Crystal record: Hf3Co2Zr2Si5 (Pmm2)

Hf3Co2Zr2Si5 was derived from Hf3Co2Ni2Si5 (Pmm2; itself made from CoSi2 by substitution) by replacing Ni by Pt, then replacing Pt by Zr.

Method
VASP relaxed the cell in r2SCAN, with PBE PAW potentials (Si, Co, Zr_sv, Hf_pv), a 500 eV cutoff, Gaussian smearing of 0.1 eV. That geometry also served for OFR2 (VASP). A copy was also relaxed with PBEsol (VASP).

Computing times, on virtual CPUs of a shared Intel Xeon server
Method | k-points | One run
r2SCAN (VASP) | 8×4×6 | not given
r2SCAN (GPAW) | 8×4×6 | 9.4 min on 8 CPUs
PBEsol (VASP) | 8×4×6 | not given
OFR2 (VASP) | 8×4×6 | not given
One run is the wall time to compute the 12-atom cell from scratch, at fixed geometry with those k-points, plus any analysis of its bands, orbitals and charges, which differs between methods.

The cell's proportions changed by 26% as it relaxed. A machine-learned potential finds that this structure, once disturbed, distorts and gains at least 71 meV per atom. The properties listed below are for a state with no moment on Co. OFR2 is an orbital-free form of r2SCAN, made for metals, which takes the density's Laplacian in place of the kinetic energy density. The density of states is a broadened average over interpolated bands, and can be 20% or more from the value at the Fermi level itself.

Properties
Property | r2SCAN | PBEsol | OFR2
Formation energy (eV/atom) | −0.259 | −0.323 | n/a
Volume per atom (Å³) | 18.57 | 18.14 | n/a
Density of states within 0.4 eV of E_F (states/eV per atom) | 0.62 | 0.70 | 0.67

It has no band gap in r2SCAN, and the states at the Fermi level are mainly Zr d, Hf d and Co d. The machine-learned potential SevenNet-0 has no result, as it relaxes the crystal to another structure.

Structure
The crystal is orthorhombic, Pmm2 (No. 25), with a = 3.880 Å, b = 8.010 Å, c = 7.169 Å. Its sites are Si 2g (0, 0.244, 0.210), 1d (1/2, 1/2, 0.817), 1c (1/2, 0, 0.775), 1d (1/2, 1/2, 0.181); Co 1a (0, 0, 0.989), 1b (0, 1/2, 0.034); Zr 2h (1/2, 0.285, 0.485); Hf 2g (0, 0.257, 0.813), 1c (1/2, 0, 0.187).